Ba2LaO3 (Immm)

The starting structure is a calculated one from the Alexandria database (agm003417168).

Method
r2SCAN: meta-GGA DFT (VASP), gave the structure
PBEsol: plane-wave DFT (Quantum ESPRESSO), relaxed for itself
SevenNet-0: machine-learned potential, relaxed for itself

Computing times, on virtual CPUs of a shared Intel Xeon server
Method | k-points | One run
r2SCAN (VASP) | 11×11×11 | not given
r2SCAN (GPAW) | 11×11×11 | 41 min on 8 CPUs
PBEsol (Quantum ESPRESSO) | 11×11×11 | not given
HSE06 (VASP) | 10×10×10 | not given
SevenNet-0 | n/a | under 1 s on 1 CPU
One run is the wall time to compute the 6-atom cell from scratch, at fixed geometry with those k-points, plus any analysis of its bands, orbitals and charges, which differs between methods. HSE06 (VASP) takes its exact exchange from every second k-point along each axis.

The density of states is a broadened average over interpolated bands, and can be 20% or more from the value at the Fermi level itself.

Structure
data_Ba2LaO3
_symmetry_space_group_name_H-M 'Immm'
_symmetry_Int_Tables_number 71
_cell_length_a 3.768
_cell_length_b 5.368
_cell_length_c 11.585
_cell_angle_alpha 90
_cell_angle_beta 90
_cell_angle_gamma 90
loop_
_atom_site_label
_atom_site_fract_x
_atom_site_fract_y
_atom_site_fract_z
O1 0.5 0 0
O2 0 0.5 0.1396
Ba1 0 0 0.1683
La1 0 0 0.5

Properties
Method | Formation energy (eV/atom) | Volume per atom (Å³) | Bulk modulus (GPa) | Density of states at E_F (states/eV per atom)
r2SCAN | −2.922 | 19.53 | n/a | 0.26
PBEsol | −2.723 | 19.13 | n/a | 0.26
SevenNet-0 | −2.660 | 20.49 | 64 | n/a

It has no band gap in r2SCAN, and the states at the Fermi level are mainly Ba d and La d. It has none in HSE06 either.

Stability
At 0 K, SevenNet-0 finds it unstable, with imaginary vibration at the zone centre (down to 129i cm⁻¹).